Ag3Cu4 (I4mm)

The starting structure is a calculated one from the Open Quantum Materials Database.

Structure relaxed by r2SCAN in the program VASP. Relaxed separately: the machine-learned potential PET-MAD-S 1.6.

Computing times, on virtual CPUs of a shared Intel Xeon server
Method | k-points | One run
r2SCAN (VASP) | 13×13×13 | 5.9 min on 8 CPUs
mBEEF (VASP) | 13×13×13 | 9.7 min on 8 CPUs
LAK (VASP) | 13×13×13 | 17 min on 8 CPUs
PET-MAD-S 1.6 | n/a | under 1 s on 1 CPU
One run is the wall time to compute the 7-atom cell from scratch, at fixed geometry with those k-points, plus any analysis of its bands, orbitals and charges, which differs between methods.

The density of states is a broadened average over interpolated bands, and can be 20% or more from the value at the Fermi level itself. The k-mesh alone can make changes of about 3% in the density of states, so its trend here is hardly resolved.

The crystal is tetragonal (I4mm). Its primitive cell in POSCAR format:
Ag3Cu4
1.0
0 -2.8174 0
-2.8174 0 0
1.4087 -1.4087 -12.3539
Cu Ag
4 3
Direct
0.0021 0.9979 0.9957
0.1197 0.8803 0.7607
0.2673 0.7327 0.4653
0.5609 0.4391 0.8782
0.4282 0.5718 0.1437
0.6936 0.3064 0.6128
0.841 0.159 0.318

Property | r2SCAN | PET-MAD-S 1.6
Formation energy (eV/atom) | 0.081 | 0.083
Bulk modulus (GPa) | n/a | 111
Density of states within 0.4 eV of E_F (states/eV per atom) | 0.28 | n/a

At 0 K, PET-MAD-S 1.6 finds no imaginary vibration in a supercell of 28 atoms. In r2SCAN it is unstable against its elements.